Relaxed structures: SrSnP

The outermost plane of Sn on both faces of a (100) film of SrSnP was replaced by Al, Ga or Bi. The film has 12 atoms in its cell. They relaxed, at the in-plane lattice that an earlier step gave it.

A (100) film of SrSnP, about 9 Å thick (on the ordered crystal's own axes), relaxed in PBEsol (VASP):
12
Lattice="4.3246 0 0 0 8.8915 0 0 0 19.4869" pbc="T T F"
P 2.162 5.938 6.537
Sr 2.162 3.009 6.637
Sn 2.162 8.332 6.621
P 0 2.912 8.584
Sn 0 0.413 8.685
Sr 0 5.961 8.66
Sr 2.162 2.93 10.827
Sn 2.162 8.478 10.801
P 2.162 5.979 10.903
Sr 0 5.882 12.85
Sn 0 0.559 12.866
P 0 2.953 12.95

A (100) film of SrSnP, about 9 Å thick (on the ordered crystal's own axes), with Al for the outermost Sn, relaxed in PBEsol (VASP):
12
Lattice="4.3246 0 0 0 8.8915 0 0 0 19.413" pbc="T T F"
Sr 2.162 3.192 6.6
P 2.162 6.11 6.584
Al 2.162 8.289 7.052
Sn 0 0.507 8.429
P 0 2.999 8.51
Sr 0 5.993 8.696
Sr 2.162 2.899 10.717
P 2.162 5.893 10.903
Sn 2.162 8.384 10.984
Al 0 0.603 12.361
P 0 2.782 12.829
Sr 0 5.7 12.813

A (100) film of SrSnP, about 9 Å thick (on the ordered crystal's own axes), with Ga for the outermost Sn, relaxed in PBEsol (VASP):
12
Lattice="4.3246 0 0 0 8.8915 0 0 0 19.413" pbc="T T F"
Sr 2.162 3.132 6.608
P 2.162 6.09 6.558
Ga 2.162 8.282 6.973
Sn 0 0.449 8.5
P 0 2.948 8.524
Sr 0 5.964 8.672
Sr 2.162 2.928 10.741
P 2.162 5.943 10.889
Sn 2.162 8.443 10.913
Ga 0 0.61 12.44
Sr 0 5.759 12.805
P 0 2.801 12.855

A (100) film of SrSnP, about 9 Å thick (on the ordered crystal's own axes), with Bi for the outermost Sn, relaxed in PBEsol (VASP):
12
Lattice="4.3246 0 0 0 8.8915 0 0 0 19.413" pbc="T T F"
P 2.162 5.892 6.438
Bi 2.162 8.389 6.413
Sr 2.162 3.03 6.602
Sn 0 0.403 8.571
P 0 2.903 8.56
Sr 0 5.981 8.569
Sr 2.162 2.911 10.844
Sn 2.162 8.489 10.842
P 2.162 5.988 10.853
Sr 0 5.861 12.811
Bi 0 0.503 13
P 0 3 12.975
